Crystal record: InGaWO6 (P-421m)

The starting structure is that of Ga2WO6 (P4_2/mnm), with half of the Ga replaced by In in one ordered arrangement.

Method
We optimised the atoms and lattice with plane-wave HSE06 in our DFT code, keeping the symmetry. We then ran the hybrid HISS+SOC (our DFT code) on the result. For comparison we relaxed it with r2SCAN (our DFT code) and the machine-learned potential PET-OMat-S.

Computing times, on virtual CPUs of a shared Intel Xeon server
Method | k-points | One run
HSE06 (our DFT code) | 5×5×3 | 3.3 min on 2 CPUs
HSE06 (VASP) | 3×3×2 | not given
r2SCAN (our DFT code) | 5×5×3 | 96 s on 1 CPU
mBEEF (VASP) | 5×5×3 | not given
r2SCAN+rVV10 (our DFT code) | 5×5×3 | 86 s on 4 CPUs
HISS+SOC (our DFT code) | 3×3×1 | 5.3 min on 2 CPUs
PET-OMat-S | n/a | under 1 s on 1 CPU
One run is the wall time to compute the 18-atom cell from scratch, at fixed geometry with those k-points, plus any analysis of its bands, orbitals and charges, which differs between methods. Semilocal runs correct the energies, forces and stresses of HSE06 (VASP) for a coarse k-mesh, and a single run's time leaves them out.

HISS is a doubly range-separated hybrid on PBE, with exact exchange only at middle range.

Properties
Property | Method and value
Band gap (eV) | HSE06 gives 3.04, r2SCAN gives 1.94, HISS+SOC gives 3.81
Formation energy (eV/atom) | HSE06 gives −1.879, r2SCAN gives −2.077
Volume per atom (Å³) | HSE06 gives 11.27, r2SCAN gives 11.31, PET-OMat-S gives 11.86
Bulk modulus (GPa) | PET-OMat-S gives 177
Harmonic-mean electron mass (m_e) | r2SCAN gives 0.651
Harmonic-mean hole mass (m_e) | r2SCAN gives 1.88
Shear modulus (GPa) | PET-OMat-S gives 83

In HSE06 the gap is direct; the valence edge is mainly O p; the conduction edge is mainly W d.

Stability
At 0 K, PBEsol in our DFT code finds no imaginary vibration at the zone centre.

Structure
{"space_group": "P-421m (No. 113)", "abc_angstrom": [4.689, 4.689, 9.23], "angles": [90, 90, 90], "sites": [["O", "4e", 0.3142, 0.1858, 0.1054], ["O", "4e", 0.3037, 0.1963, 0.4134], ["O", "4e", 0.2092, 0.7092, 0.2686], ["Ga", "2c", 0, 0.5, 0.4169], ["In", "2c", 0, 0.5, 0.0892], ["W", "2c", 0.5, 0, 0.2648]]}

In has 6 O at 2.09 to 2.18 Å; Ga has 6 O at 1.95 to 2.04 Å; W has 6 O at 1.89 to 1.93 Å.